Relaxed structures: YAgSi

Films of YAgSi with (10-10) faces were cut to different thicknesses. Each has the bulk's composition, and bare surfaces. Indices refer to the conventional cell of the ordered crystal (P-62m). The in-plane lattice was held at the bulk's, and all atoms relaxed.

The (10-10) surface of YAgSi (P-62m), 6.0 Å film, relaxed in PBEsol (GPAW):
9
Lattice="4.1568 0 0 0 6.9405 0 0 0 18.04" pbc="T T F"
Y 2.078 1.906 6.583
Si 0 0.056 6.986
Ag 0 4.423 7.577
Ag 0 1.762 9.02
Si 2.078 3.404 9.02
Y 2.078 6.354 9.02
Ag 0 4.423 10.463
Si 0 0.056 11.054
Y 2.078 1.906 11.457

The (10-10) surface of YAgSi (P-62m), 12.0 Å film, relaxed in PBEsol (GPAW):
18
Lattice="4.1568 0 0 0 6.9405 0 0 0 24.0511" pbc="T T F"
Y 2.078 1.929 6.576
Si 0 0.082 6.961
Ag 0 4.444 7.654
Y 2.078 6.36 8.935
Ag 0 1.746 9.037
Si 2.078 3.438 8.98
Ag 0 4.303 10.557
Si 0 6.923 11.002
Y 2.078 2.006 11.527
Y 2.078 5.477 12.524
Si 0 3.453 13.049
Ag 0 0.833 13.494
Ag 0 5.217 15.014
Y 2.078 2.889 15.116
Si 2.078 6.908 15.071
Ag 0 0.974 16.398
Si 0 3.552 17.09
Y 2.078 5.399 17.476

The (10-10) surface of YAgSi (P-62m), 18.0 Å film, relaxed in PBEsol (GPAW):
27
Lattice="4.1568 0 0 0 6.9405 0 0 0 30.0623" pbc="T T F"
Y 2.078 1.934 6.566
Si 0 0.089 6.956
Ag 0 4.451 7.646
Y 2.078 6.361 8.932
Ag 0 1.747 9.035
Si 2.078 3.437 8.974
Ag 0 4.307 10.544
Si 0 6.92 11.001
Y 2.078 2.001 11.529
Y 2.078 5.489 12.517
Si 0 3.465 13.029
Ag 0 0.856 13.523
Y 2.078 2.901 15.031
Ag 0 5.213 15.031
Si 2.078 6.94 15.031
Ag 0 0.856 16.539
Si 0 3.465 17.033
Y 2.078 5.489 17.545
Y 2.078 2.001 18.534
Si 0 6.92 19.061
Ag 0 4.307 19.518
Ag 0 1.747 21.027
Si 2.078 3.437 21.089
Y 2.078 6.361 21.13
Ag 0 4.451 22.416
Si 0 0.089 23.106
Y 2.078 1.934 23.496
